Relaxed structures: Ge2SbTe4

In Ge2SbTe4, one Te atom in 20 (5-fold site) was replaced by Cl, Se or I. All runs used one cell of 35 atoms, in which the atoms and the lattice relaxed.

Ge2SbTe4 (P-1), relaxed in PBEsol:
{"group": "P-1", "cell": {"a": 4.039, "b": 7.069, "c": 8.256, "alpha": 65.06, "beta": 75.85, "gamma": 89.83}, "sites": [["Ge", "2i", 0.2522, 0.2781, 0.4964], ["Sb", "1a", 0, 0, 0], ["Te", "2i", 0.1306, 0.4695, 0.7423], ["Te", "2i", 0.3685, 0.0428, 0.2625]]}

Ge2SbTe4 (P-1), relaxed in HSE06:
{"group": "P-1", "cell": {"a": 4.073, "b": 7.228, "c": 8.322, "alpha": 64.56, "beta": 75.87, "gamma": 89.99}, "sites": [["Ge", "2i", 0.2542, 0.283, 0.4918], ["Sb", "1a", 0, 0, 0], ["Te", "2i", 0.1307, 0.4622, 0.7394], ["Te", "2i", 0.3705, 0.0384, 0.2598]]}

Cl substituting for Te (5-fold site) in Ge2SbTe4 (P-1), 1 in 20, relaxed in PBEsol:
35
Lattice="7.9735 6.1008 0.0492 -4.8337 6.0795 -6.4389 -3.0997 8.1045 6.3796" pbc="T T T"
Te 0.907 10.168 -6.161
Ge -1.658 6.108 -4.625
Ge -1.674 10.076 -4.646
Te 3.696 8.137 -3.377
Te -4.24 10.095 -3.439
Te 3.78 12.205 -3.407
Te -0.544 8.1 -2.998
Te -0.579 12.122 -3.007
Ge -3.103 8.116 -1.779
Ge 4.849 10.161 -1.801
Ge -3.171 12.063 -1.847
Te 2.174 10.196 -0.254
Te -5.816 12.094 -0.321
Te 2.25 6.094 -0.221
Te 2.271 14.196 -0.24
Sb 0.021 4.062 -0.053
Sb 0.048 12.14 -0.043
Sb 0.043 16.24 -0.029
Sb 7.943 6.121 0.071
Sb 0.02 8.096 0.057
Cl -2.127 14.192 0.137
Te -2.198 6.071 0.241
Te 5.745 8.169 0.319
Te -2.199 10.128 0.254
Ge -4.809 10.111 1.764
Ge 3.173 12.206 1.814
Ge 3.173 8.101 1.887
Te 0.584 8.118 3.02
Te 0.605 12.236 3.019
Te -3.673 8.112 3.388
Te 4.287 10.16 3.436
Te -3.656 12.143 3.369
Ge 1.669 10.239 4.578
Ge 1.727 14.248 4.644
Te -0.861 10.116 6.129

Cl substituting for Te (5-fold site) in Ge2SbTe4 (P-1), 1 in 20, relaxed in HSE06:
35
Lattice="8.0569 6.1851 -0.0505 -4.8038 6.1642 -6.5181 -3.1952 8.1935 6.5216" pbc="T T T"
Sb 3.213 12.363 -6.514
Te 1.024 10.332 -6.342
Ge -1.612 6.228 -4.653
Ge -1.639 10.172 -4.722
Te -4.151 6.189 -3.522
Te 3.831 8.253 -3.543
Te -4.181 10.199 -3.517
Te -0.569 8.214 -3.016
Te -0.596 12.258 -3.04
Ge 4.905 10.294 -1.972
Ge -3.18 12.185 -1.901
Ge -3.091 8.243 -1.785
Te 2.227 6.148 -0.254
Te 2.171 10.326 -0.28
Te -5.919 12.23 -0.276
Te 2.271 14.375 -0.261
Sb 0.013 4.114 -0.095
Sb 0.098 12.269 -0.097
Sb 0.063 16.48 -0.086
Sb 0.048 8.176 0.091
Cl -2.085 14.388 0.126
Te -2.153 6.156 0.24
Te 5.853 8.278 0.211
Te -2.182 10.224 0.217
Ge 3.207 12.386 1.827
Ge 3.225 8.183 1.929
Ge -4.863 10.223 1.855
Te 0.623 8.211 3.003
Te 0.644 12.406 2.995
Te -3.801 8.229 3.545
Te 4.235 10.289 3.488
Te -3.77 12.299 3.497
Ge 1.618 10.398 4.602
Ge 1.69 14.44 4.665
Te -0.985 10.234 6.27

Se substituting for Te (5-fold site) in Ge2SbTe4 (P-1), 1 in 20, relaxed in PBEsol:
35
Lattice="7.9451 6.0467 0.0869 -4.855 6.0347 -6.4104 -3.0851 8.0678 6.3515" pbc="T T T"
Te 0.867 10.061 -6.073
Ge -1.6 6.015 -4.66
Ge -1.697 10.072 -4.581
Te -4.262 10.084 -3.393
Te 3.755 12.084 -3.367
Te 3.647 8.059 -3.315
Te -0.55 8.05 -2.996
Te -0.578 12.096 -2.971
Ge -3.122 8.047 -1.821
Ge -3.165 12.109 -1.779
Ge 4.81 10.071 -1.708
Te -5.753 12.031 -0.3
Te 2.234 6.06 -0.214
Te 2.188 10.13 -0.222
Te 2.23 14.092 -0.217
Sb -7.918 14.082 -0.072
Sb 0.002 4.038 0.005
Sb 0.012 8.087 0.007
Sb -0.096 12.162 0.03
Sb -0.082 16.025 0.034
Se -2.169 14.109 0.144
Te -2.218 6.041 0.249
Te 5.726 8.06 0.343
Te -2.238 10.076 0.266
Ge -4.83 10.065 1.75
Ge 3.152 8.094 1.84
Ge 3.105 12.099 1.823
Te 0.564 8.084 3.006
Te 0.575 12.097 3.049
Te -3.669 8.049 3.346
Te 4.293 10.097 3.441
Te -3.643 12.051 3.365
Ge 1.708 10.07 4.642
Ge 1.704 14.117 4.637
Te -0.836 10.08 6.128

Se substituting for Te (5-fold site) in Ge2SbTe4 (P-1), 1 in 20, relaxed in HSE06:
35
Lattice="8.0502 6.0978 0.016 -4.8646 6.0904 -6.4895 -3.1728 8.1215 6.4722" pbc="T T T"
Te 0.974 10.127 -6.204
Ge -1.636 6.058 -4.675
Ge -1.682 10.098 -4.648
Te -4.157 6.065 -3.509
Te -4.24 10.111 -3.487
Te 3.797 8.126 -3.449
Te -0.588 8.113 -2.996
Te -0.599 12.175 -3.007
Ge -3.271 12.143 -1.89
Ge -3.132 8.086 -1.822
Ge 4.868 10.12 -1.786
Te 2.238 2.048 -0.23
Te 2.227 6.118 -0.219
Te 2.257 10.174 -0.193
Te -5.816 12.143 -0.236
Te 2.239 14.194 -0.208
Sb -0.152 12.273 -0.08
Sb 0.011 4.095 -0.049
Sb 0.038 8.174 0.013
Sb -0.119 16.127 -0.033
Te -2.193 6.113 0.242
Se -2.015 14.206 0.225
Te 5.857 8.145 0.284
Te -2.234 10.171 0.252
Ge -4.902 10.153 1.811
Ge 3.112 12.225 1.793
Ge 3.215 8.172 1.874
Te 0.615 8.158 2.987
Te 0.618 12.225 3.026
Te -3.807 8.124 3.476
Te 4.267 10.201 3.499
Te -3.764 12.148 3.471
Ge 1.636 10.235 4.626
Ge 1.667 14.242 4.663
Sb 4.887 14.18 6.457

I substituting for Te (5-fold site) in Ge2SbTe4 (P-1), 1 in 20, relaxed in PBEsol:
35
Lattice="8.0359 6.105 0.0315 -4.8613 6.0902 -6.4159 -3.1649 8.1429 6.4132" pbc="T T T"
Te 0.93 10.176 -6.15
Ge -1.7 10.104 -4.647
Ge -1.791 6.15 -4.549
Te 3.779 8.15 -3.41
Te -4.275 10.097 -3.435
Te 3.718 12.22 -3.352
Te -0.612 8.122 -2.959
Te -0.606 12.138 -2.994
Ge 4.866 10.166 -1.8
Ge -3.199 12.059 -1.846
Ge -3.158 8.136 -1.726
Te 2.241 10.134 -0.255
Te -5.813 12.239 -0.288
Te 2.244 6.089 -0.247
Te 2.25 14.252 -0.247
Sb 0.011 4.07 -0.051
Sb 0.126 12.089 -0.052
Sb 0.119 16.386 -0.017
Sb 7.991 6.143 0.069
Sb -0.002 8.088 0.075
Te -2.223 6.089 0.273
Te 5.789 8.172 0.3
Te -2.207 10.14 0.283
I -2.21 14.228 0.387
Ge -4.836 10.161 1.794
Ge 3.208 12.242 1.818
Ge 3.179 8.112 1.857
Te 0.612 8.132 3.03
Te 0.609 12.28 2.989
Te -3.753 8.151 3.433
Te 4.258 10.176 3.443
Te -3.773 12.225 3.411
Ge 1.653 10.292 4.58
Ge 1.715 14.274 4.665
Te -0.94 10.168 6.139

I substituting for Te (5-fold site) in Ge2SbTe4 (P-1), 1 in 20, relaxed in HSE06:
35
Lattice="8.1039 6.1844 -0.0647 -4.8257 6.1699 -6.4942 -3.2616 8.239 6.5724" pbc="T T T"
Sb 3.225 12.39 -6.475
Ge -1.669 10.219 -4.716
Ge -1.727 6.261 -4.578
Te -4.223 10.21 -3.512
Te 3.829 12.387 -3.516
Te -0.618 4.146 -3.009
Te -0.626 8.236 -2.977
Te -0.635 12.283 -3.016
Ge 4.904 10.295 -1.975
Ge -3.217 12.196 -1.9
Ge -3.142 8.274 -1.741
Te 2.188 2.044 -0.256
Te 2.214 6.132 -0.258
Te 2.226 10.275 -0.285
Te 2.245 14.441 -0.261
Te -5.929 12.386 -0.229
Sb -0.005 4.124 -0.08
Sb 0.167 12.231 -0.079
Sb 0.148 16.601 -0.027
Sb 0.014 8.17 0.099
Te 5.869 8.276 0.189
Te -2.229 18.566 0.224
Te -2.18 6.177 0.269
Te -2.177 10.236 0.25
I -2.235 14.401 0.418
Ge 3.222 8.211 1.901
Ge -4.875 10.265 1.922
Ge 3.244 12.411 1.86
Te 0.636 8.224 3.013
Te 0.647 12.432 2.978
Te 0.641 16.496 2.992
Te 4.204 10.303 3.51
Te -3.866 8.262 3.606
Ge 1.611 10.434 4.617
Ge 1.68 14.444 4.713
